Tetragonal Rb2K2OBr2 from first principles

The starting structure is a calculated one, made by putting other elements into a structure from the Materials Project or the Crystallography Open Database and relaxing it with the learned potential PET-OMat.

Structure relaxed by HSE06 in the program VASP. Relaxed separately: r2SCAN (VASP) and the machine-learned potential MACE-MPA-0.

Computing times, on virtual CPUs of a shared Intel Xeon server
Method | k-points | One run
HSE06 (VASP) | 4×4×4 | 11 min on 16 CPUs
r2SCAN (VASP) | 5×5×5 | 5.4 min on 1 CPU
revTPSS (VASP) | 5×5×5 | 1.9 min on 6 CPUs
LC-ωPBE (VASP) | 3×3×3 | 4.1 min on 4 CPUs
MACE-MPA-0 | n/a | under 1 s on 1 CPU
One run is the wall time to compute the 7-atom cell from scratch, at fixed geometry with those k-points, plus any analysis of its bands, orbitals and charges, which differs between methods. Semilocal runs correct the energies, forces and stresses of HSE06 (VASP) for a coarse k-mesh, and a single run's time leaves them out.

The formation energy's elemental references include the Br2 molecule. The HSE06 k-mesh is coarse, which can put its gap about 0.05 eV off.

Band gap (eV): HSE06 gives 2.14, r2SCAN gives 1.31
Formation energy (eV/atom): HSE06 gives −1.548, r2SCAN gives −1.713, MACE-MPA-0 gives −1.574
Volume per atom (Å³): HSE06 gives 33.99, r2SCAN gives 33.23, MACE-MPA-0 gives 34.44
Bulk modulus (GPa): MACE-MPA-0 gives 15
Harmonic-mean electron mass (m_e): r2SCAN gives 0.400
Shear modulus (GPa): MACE-MPA-0 gives 8

In HSE06 the gap is direct; the valence edge is mainly O p; the conduction edge is mainly Br s and Rb s. LC-ωPBE typically makes a semiconductor's gap 4.5 eV too wide. The hybrid LC-ωPBE in the program VASP disagrees on the band gap, giving 7.38 eV. vdW-DF2 typically makes a semiconductor's gap 1.0 eV too narrow. VdW-DF2 in the program VASP disagrees on the band gap, giving 0.49 eV.

At 0 K, PBEsol in the program VASP finds no imaginary vibration at the zone centre.

The crystal is tetragonal (I4/mmm). Its primitive cell in extended XYZ format, in Å:
7
Lattice="0 -5.2249 0 -5.2249 0 0 2.6124 -2.6124 -8.7159" pbc="T T T"
O 0 0 0
K 0 -2.612 0
K -2.612 0 0
Br -2.612 -2.612 -2.445
Br 0 -5.225 -6.271
Rb -2.612 -2.612 -6.028
Rb 0 -5.225 -2.688